SrLuGaO4 (I4mm)

This crystal was derived from SrLaGaO4 (I4mm) by replacing La by Lu.

Structure relaxed by PBEsol in the program VASP. Also run on that structure: the hybrid HSE06@PBE (GPAW) and mBJ (VASP). Relaxed separately: the machine-learned potential SevenNet-0.

Computing times, on virtual CPUs of a shared server
Method | k-points | One run
PBEsol (VASP) | 7×7×7 | not given
mBJ (VASP) | 7×7×7 | not given
HSE06@PBE (GPAW) | 4×4×4 | 23 min on 2 CPUs
SevenNet-0 | n/a | under 1 s on 1 CPU
One run is the wall time to compute the 7-atom cell from scratch, at fixed geometry with those k-points, plus any analysis of its bands, orbitals and charges, which differs between methods.

A machine-learned potential finds that this structure, once disturbed, distorts and gains at least 75 meV per atom. PBEsol (VASP): With the Lu_3 pseudopotential, Lu's bonds to O and F come out up to about 1% shorter than in all-electron runs with the same functional, and volumes up to 4% smaller. In PBEsol, the valence edge lies off the points of symmetry and was only roughly located, which at times puts the hole mass 10% or more off.

The crystal is tetragonal (I4mm). Its primitive cell in POSCAR format:
SrLuGaO4
1.0
-3.763 0 0
0 -3.763 0
-1.8815 -1.8815 5.986
O Ga Sr Lu
4 1 1 1
Direct
0.5133 0.0133 0.9735
0.0133 0.5133 0.9735
0.1648 0.1648 0.6703
0.8195 0.8195 0.361
0.9968 0.9968 0.0064
0.3545 0.3545 0.291
0.6379 0.6379 0.7243

Ga has 6 O at 1.89 to 2.12 Å.

At 0 K, local-orbital RPBE in the program SIESTA finds it unstable, with imaginary vibration at the zone centre (down to 108i cm⁻¹).

Band gap (eV): PBEsol gives 3.75, HSE06@PBE gives 5.49, mBJ gives 5.82
Formation energy (eV/atom): PBEsol gives −2.788, SevenNet-0 gives −2.684
Volume per atom (Å³): PBEsol gives 12.11, SevenNet-0 gives 12.58
Harmonic-mean electron mass (m_e): PBEsol gives 0.345
Harmonic-mean hole mass (m_e): PBEsol gives 1.59, mBJ gives 1.86
Highest TO phonon at Γ (cm⁻¹): SevenNet-0 gives 704

In PBEsol the gap is indirect; the valence edge is mainly O p.